Relaxed structures: CsLuS2

Films of CsLuS2 with (11-20) faces were cut to different thicknesses. Each has the bulk's composition, and bare surfaces. Indices refer to the conventional cell of the ordered crystal (P63/mmc). The in-plane lattice was held at the bulk's, and all atoms relaxed.

CsLuS2 (P63/mmc), relaxed in PBEsol (VASP):
{"group": "P6_3/mmc", "cell": {"a": 3.949, "c": 15.78}, "sites": [["Cs", "2c", "1/3", "2/3", 0.25], ["Lu", "2a", 0, 0, 0], ["S", "4f", "1/3", "2/3", 0.5903]]}

The (11-20) surface of CsLuS2 (P63/mmc), 3.9 Å film, relaxed in PBEsol (VASP):
16
Lattice="15.7803 0 0 0 6.8396 0 0 0 14.9744" pbc="T T F"
Cs 11.835 0.827 6.068
Cs 3.945 6.012 6.068
S 1.513 1.634 6.395
S 6.377 1.634 6.395
S 9.403 5.206 6.395
S 14.267 5.206 6.395
Lu 0 3.42 7.377
Lu 7.89 3.42 7.377
Lu 0 0 7.597
Lu 7.89 0 7.597
S 9.403 1.786 8.58
S 14.267 1.786 8.58
S 1.513 5.053 8.58
S 6.377 5.053 8.58
Cs 3.945 2.593 8.907
Cs 11.835 4.247 8.907

The (11-20) surface of CsLuS2 (P63/mmc), 5.9 Å film, relaxed in PBEsol (VASP):
24
Lattice="15.7803 0 0 0 6.8396 0 0 0 16.9489" pbc="T T F"
Cs 11.835 0.758 5.9
Cs 3.945 6.082 5.9
S 1.311 1.309 6.458
S 6.579 1.309 6.458
S 9.202 5.53 6.458
S 14.469 5.53 6.458
Lu 0 3.42 6.83
Lu 7.89 3.42 6.83
Lu 0 0 8.474
Lu 7.89 0 8.474
Cs 3.945 2.239 8.474
S 9.461 2.203 8.474
S 14.21 2.203 8.474
S 1.571 4.637 8.474
S 6.32 4.637 8.474
Cs 11.835 4.6 8.474
Lu 0 3.42 10.119
Lu 7.89 3.42 10.119
S 1.311 1.309 10.491
S 6.579 1.309 10.491
S 9.202 5.53 10.491
S 14.469 5.53 10.491
Cs 11.835 0.758 11.049
Cs 3.945 6.082 11.049

The (11-20) surface of CsLuS2 (P63/mmc), 7.9 Å film, relaxed in PBEsol (VASP):
32
Lattice="15.7803 0 0 0 6.8396 0 0 0 18.9233" pbc="T T F"
Cs 11.835 0.806 5.906
Cs 3.945 6.034 5.906
S 1.318 1.356 6.389
S 6.572 1.356 6.389
S 9.208 5.484 6.389
S 14.462 5.484 6.389
Lu 0 3.42 7.028
Lu 7.89 3.42 7.028
Lu 0 0 8.202
Lu 7.89 0 8.202
Cs 3.945 2.351 8.292
Cs 11.835 4.489 8.292
S 9.393 2.181 8.603
S 14.278 2.181 8.603
S 1.502 4.658 8.603
S 6.388 4.658 8.603
S 1.502 1.239 10.32
S 6.388 1.239 10.32
S 9.393 5.601 10.32
S 14.278 5.601 10.32
Cs 11.835 1.069 10.631
Cs 3.945 5.77 10.631
Lu 0 3.42 10.722
Lu 7.89 3.42 10.722
Lu 0 0 11.895
Lu 7.89 0 11.895
S 9.208 2.064 12.534
S 14.462 2.064 12.534
S 1.318 4.775 12.534
S 6.572 4.775 12.534
Cs 3.945 2.614 13.018
Cs 11.835 4.225 13.018

The (11-20) surface of CsLuS2 (P63/mmc), 9.9 Å film, relaxed in PBEsol (VASP):
40
Lattice="15.7803 0 0 0 6.8396 0 0 0 20.8977" pbc="T T F"
Cs 11.835 0.777 5.823
Cs 3.945 6.063 5.823
S 1.332 1.324 6.439
S 6.558 1.324 6.439
S 9.223 5.515 6.439
S 14.448 5.515 6.439
Lu 0 3.42 6.91
Lu 7.89 3.42 6.91
Lu 0 0 8.368
Lu 7.89 0 8.368
Cs 3.945 2.268 8.377
Cs 11.835 4.571 8.377
S 9.402 2.229 8.529
S 14.268 2.229 8.529
S 1.512 4.611 8.529
S 6.378 4.611 8.529
Cs 11.835 1.025 10.449
S 1.373 1.145 10.449
S 6.517 1.145 10.449
Lu 0 3.42 10.449
Lu 7.89 3.42 10.449
S 9.263 5.694 10.449
S 14.407 5.694 10.449
Cs 3.945 5.815 10.449
S 9.402 2.229 12.369
S 14.268 2.229 12.369
S 1.512 4.611 12.369
S 6.378 4.611 12.369
Lu 0 0 12.53
Lu 7.89 0 12.53
Cs 3.945 2.268 12.52
Cs 11.835 4.571 12.52
Lu 0 3.42 13.988
Lu 7.89 3.42 13.988
S 1.332 1.324 14.459
S 6.558 1.324 14.459
S 9.223 5.515 14.459
S 14.448 5.515 14.459
Cs 11.835 0.777 15.075
Cs 3.945 6.063 15.075
